Relaxed structures: Zn2Ge2P3As

In Zn2Ge2P3As, every As atom was replaced by Sb or Bi. Each began in the structure of Zn2Ge2P3As, and the atoms and the lattice relaxed within its symmetry.

Zn2Ge2P3As (C2), relaxed in LDA (GPAW):
{"group": "C2", "cell": {"a": 12.029, "b": 5.421, "c": 5.439, "beta": 116.68}, "sites": [["As", "2a", 0, 0.2518, 0], ["Ge", "4c", 0.1262, 0.5139, 0.3808], ["P", "2b", 0, 0.7607, 0.5], ["P", "4c", 0.2499, 0.7599, 0.2511], ["Zn", "4c", 0.1293, 0.0004, 0.8698]]}

Zn2Ge2P3As (C2), relaxed in r2SCAN+SOC (our DFT code):
{"group": "C2", "cell": {"a": 12.144, "b": 5.492, "c": 5.511, "beta": 116.76}, "sites": [["As", "2a", 0, 0.2569, 0], ["Ge", "4c", 0.1263, 0.5138, 0.3811], ["P", "2b", 0, 0.7558, 0.5], ["P", "4c", 0.2499, 0.7598, 0.2558], ["Zn", "4c", 0.1291, 0.0005, 0.87]]}

Zn2Ge2P3As (C2), relaxed in N12-SX (VASP):
{"group": "C2", "cell": {"a": 12.127, "b": 5.493, "c": 5.515, "beta": 116.79}, "sites": [["As", "2a", 0, 0.2588, 0], ["Ge", "4c", 0.1266, 0.5142, 0.3818], ["P", "2b", 0, 0.7533, 0.5], ["P", "4c", 0.2498, 0.76, 0.2585], ["Zn", "4c", 0.1293, 0.0002, 0.8697]]}

Zn2Ge2P3Sb (C2), relaxed in LDA (GPAW):
{"group": "C2", "cell": {"a": 12.221, "b": 5.52, "c": 5.548, "beta": 116.45}, "sites": [["Ge", "4c", 0.1294, 0.5255, 0.3944], ["P", "2b", 0, 0.7651, 0.5], ["P", "4c", 0.2499, 0.261, 0.7474], ["Sb", "2a", 0, 0.2472, 0], ["Zn", "4c", 0.1351, 0.9879, 0.8631]]}

Zn2Ge2P3Sb (C2), relaxed in r2SCAN+SOC (our DFT code):
{"group": "C2", "cell": {"a": 12.356, "b": 5.598, "c": 5.633, "beta": 116.47}, "sites": [["Ge", "4c", 0.1297, 0.5255, 0.395], ["P", "2b", 0, 0.7601, 0.5], ["P", "4c", 0.25, 0.2613, 0.7427], ["Sb", "2a", 0, 0.2513, 0], ["Zn", "4c", 0.1349, 0.9878, 0.8627]]}

Zn2Ge2P3Bi (C2), relaxed in PBEsol (our DFT code):
{"group": "C2", "cell": {"a": 12.43, "b": 5.594, "c": 5.669, "beta": 116.47}, "sites": [["Bi", "2a", 0, 0.2364, 0], ["Ge", "4c", 0.129, 0.5303, 0.3947], ["P", "2b", 0, 0.7655, 0.5], ["P", "4c", 0.2491, 0.767, 0.2567], ["Zn", "4c", 0.1413, 0.9822, 0.8558]]}

Zn2Ge2P3Bi (C2), relaxed in LDA (GPAW):
{"group": "C2", "cell": {"a": 12.328, "b": 5.545, "c": 5.605, "beta": 116.45}, "sites": [["Bi", "2a", 0, 0.237, 0], ["Ge", "4c", 0.1292, 0.5299, 0.3952], ["P", "2b", 0, 0.7675, 0.5], ["P", "4c", 0.2494, 0.7655, 0.2541], ["Zn", "4c", 0.1403, 0.9828, 0.857]]}

Zn2Ge2P3Bi (C2), relaxed in r2SCAN+SOC (our DFT code):
{"group": "C2", "cell": {"a": 12.466, "b": 5.625, "c": 5.688, "beta": 116.33}, "sites": [["Bi", "2a", 0, 0.2394, 0], ["Ge", "4c", 0.1295, 0.5302, 0.3953], ["P", "2b", 0, 0.7632, 0.5], ["P", "4c", 0.2493, 0.7667, 0.2585], ["Zn", "4c", 0.1405, 0.9823, 0.8563]]}

Zn2Ge2P3Bi (C2), relaxed in N12-SX (VASP):
{"group": "C2", "cell": {"a": 12.409, "b": 5.608, "c": 5.686, "beta": 116.5}, "sites": [["Bi", "2a", 0, 0.2419, 0], ["Ge", "4c", 0.1297, 0.5296, 0.3955], ["P", "2b", 0, 0.7596, 0.5], ["P", "4c", 0.249, 0.7669, 0.2613], ["Zn", "4c", 0.1403, 0.9832, 0.8561]]}

Zn2Ge2P3Bi (C2), relaxed in HSE06 (VASP):
{"group": "C2", "cell": {"a": 12.455, "b": 5.64, "c": 5.719, "beta": 116.5}, "sites": [["Bi", "2a", 0, 0.2436, 0], ["Ge", "4c", 0.1296, 0.5292, 0.3954], ["P", "2b", 0, 0.7588, 0.5], ["P", "4c", 0.249, 0.7666, 0.2623], ["Zn", "4c", 0.1399, 0.9834, 0.8566]]}

Zn2Ge2P3Sb (C2), held on the lattice of Zn2Ge2P3As, relaxed in r2SCAN (our DFT code):
{"group": "C2", "cell": {"a": 12.145, "b": 5.493, "c": 5.512, "beta": 116.77}, "sites": [["Ge", "4c", 0.1295, 0.5263, 0.3946], ["P", "2b", 0, 0.7609, 0.5], ["P", "4c", 0.2499, 0.7616, 0.2561], ["Sb", "2a", 0, 0.2479, 0], ["Zn", "4c", 0.1359, 0.9881, 0.8624]]}

Zn2Ge2P3Sb (C2), held on the lattice of Zn2Ge2P3As, relaxed in PBEsol (our DFT code):
{"group": "C2", "cell": {"a": 12.118, "b": 5.47, "c": 5.491, "beta": 116.72}, "sites": [["Ge", "4c", 0.1292, 0.5266, 0.394], ["P", "2b", 0, 0.7636, 0.5], ["P", "4c", 0.2499, 0.7622, 0.2544], ["Sb", "2a", 0, 0.2445, 0], ["Zn", "4c", 0.1366, 0.9876, 0.862]]}

Zn2Ge2P3Sb (C2), held on the lattice of Zn2Ge2P3As, relaxed in LDA (GPAW):
{"group": "C2", "cell": {"a": 12.03, "b": 5.422, "c": 5.439, "beta": 116.68}, "sites": [["Ge", "4c", 0.1292, 0.5261, 0.3939], ["P", "2b", 0, 0.7657, 0.5], ["P", "4c", 0.25, 0.2614, 0.7482], ["Sb", "2a", 0, 0.244, 0], ["Zn", "4c", 0.136, 0.9881, 0.8627]]}

Zn2Ge2P3Sb (C2), held on the lattice of Zn2Ge2P3As, relaxed in r2SCAN+SOC (our DFT code):
{"group": "C2", "cell": {"a": 12.144, "b": 5.492, "c": 5.511, "beta": 116.77}, "sites": [["Ge", "4c", 0.1295, 0.5264, 0.3949], ["P", "2b", 0, 0.7612, 0.5], ["P", "4c", 0.2499, 0.7614, 0.2561], ["Sb", "2a", 0, 0.2481, 0], ["Zn", "4c", 0.1358, 0.988, 0.8627]]}

Zn2Ge2P3Sb (C2), held on the lattice of Zn2Ge2P3As, relaxed in HSE06 (VASP):
{"group": "C2", "cell": {"a": 12.155, "b": 5.513, "c": 5.535, "beta": 116.83}, "sites": [["Ge", "4c", 0.1297, 0.5261, 0.395], ["P", "2b", 0, 0.758, 0.5], ["P", "4c", 0.2498, 0.7617, 0.2595], ["Sb", "2a", 0, 0.2505, 0], ["Zn", "4c", 0.1357, 0.9884, 0.8629]]}
